Nb5IrGa2 (I4/mmm)

This crystal was derived from Ti5IrGa2 (I4/mmm) by replacing Ti by Nb.

Method
The geometry is from r2SCAN (our DFT code, 500 eV cutoff) under symmetry constraints. Single-point runs followed with optB88-vdW (VASP). Values from PBEsol (our DFT code) and the machine-learned potential MACE-MPA-0 follow a separate relaxation.

Computing times, on virtual CPUs of a shared Intel Xeon server
Method | k-points | One run
r2SCAN (our DFT code) | 8×8×8 | 92 s on 1 CPU
PBEsol (our DFT code) | 8×8×8 | 56 s on 1 CPU
optB88-vdW (VASP) | 8×8×8 | not given
r2SCAN+SOC (our DFT code) | 8×8×8 | 68 s on 2 CPUs
MACE-MPA-0 | n/a | under 1 s on 1 CPU
One run is the wall time to compute the 8-atom cell from scratch, at fixed geometry with those k-points, plus any analysis of its bands, orbitals and charges, which differs between methods.

r2SCAN: This metal's shear constants change too much with the k-mesh or smearing to give. The density of states is a broadened average over interpolated bands, and can be 20% or more from the value at the Fermi level itself.

Properties
Property | Method and value
Formation energy (eV/atom) | r2SCAN gives −0.239, PBEsol gives −0.213, MACE-MPA-0 gives −0.252
Volume per atom (Å³) | r2SCAN gives 16.65, PBEsol gives 16.30, MACE-MPA-0 gives 16.99
Bulk modulus (GPa) | r2SCAN gives 190, PBEsol gives 195, MACE-MPA-0 gives 167
Density of states at E_F (states/eV per atom) | r2SCAN gives 0.90, PBEsol gives 0.97, optB88-vdW gives 1.00
Highest phonon at Γ (cm⁻¹) | PBEsol gives 246, MACE-MPA-0 gives 224

It has no band gap in r2SCAN, and the states at the Fermi level are mainly Nb d.

Stability
At 0 K, PBEsol finds no imaginary vibration at the zone centre, though MACE-MPA-0 finds it unstable, with imaginary vibration in a supercell of 64 atoms (down to 32i cm⁻¹).

Structure
The crystal is tetragonal, I4/mmm (No. 139), with a = 4.775 Å, c = 11.687 Å. Its sites are Nb 2a (0, 0, 0), 8g (0, 1/2, 0.1276); Ga 4e (0, 0, 0.2498); Ir 2b (0, 0, 1/2).